Computed properties of Y2Al3In3N8 (Cmm2)

Y2Al3In3N8 was modelled from Y2Sc3In3N8 (Cmm2; itself made from YSc3N4 by substitution) by replacing Sc by Al.

Structure relaxed by PBE in a DFT program. Relaxed separately: the machine-learned potential PET-OMAD-S and r2SCAN.

Computing times, on virtual CPUs of a shared Intel Xeon (Granite Rapids) server
Method | k-points | One run
PBE | 5×5×4 | 87 s on 1 CPU
r2SCAN | 5×5×4 | 86 s on 4 CPUs
PET-OMAD-S | n/a | under 1 s on 1 CPU
One run is the wall time to compute the 16-atom cell from scratch, at fixed geometry with those k-points, plus any analysis of its bands, orbitals and charges, which differs between methods.

An atom moved by 0.9 Å as the cell relaxed, so its bonds may not be those that it was built with. The cell's proportions changed by 89% as it relaxed.

data_Y2Al3In3N8
_symmetry_space_group_name_H-M 'Cmm2'
_symmetry_Int_Tables_number 35
_cell_length_a 6.959
_cell_length_b 6.964
_cell_length_c 9.437
_cell_angle_alpha 90
_cell_angle_beta 90
_cell_angle_gamma 90
loop_
_atom_site_label
_atom_site_fract_x
_atom_site_fract_y
_atom_site_fract_z
N1 0 0.278 0.7955
N2 0.2761 0 0.0369
N3 0 0.2466 0.3149
N4 0.2378 0 0.6036
Al1 0.25 0.25 0.6993
Al2 0 0.5 0.9172
Y1 0 0 0.9147
Y2 0 0.5 0.4614
In1 0.25 0.25 0.1755
In2 0 0 0.4554

Property | PBE | PET-OMAD-S | r2SCAN
Band gap (eV) | 1.07 | n/a | 1.50
Formation energy (eV/atom) | −0.720 | −0.864 | −0.950
Volume per atom (Å³) | 14.29 | 13.90 | 13.98
Mean static permittivity | 12.3 | n/a | n/a
Bulk modulus (GPa) | 136 | 145 | n/a
Harmonic-mean electron mass (m_e) | 0.234 | n/a | n/a

In PBE the gap is indirect; the valence edge is mainly N p.

At 0 K, PBE finds no imaginary vibration at the zone centre.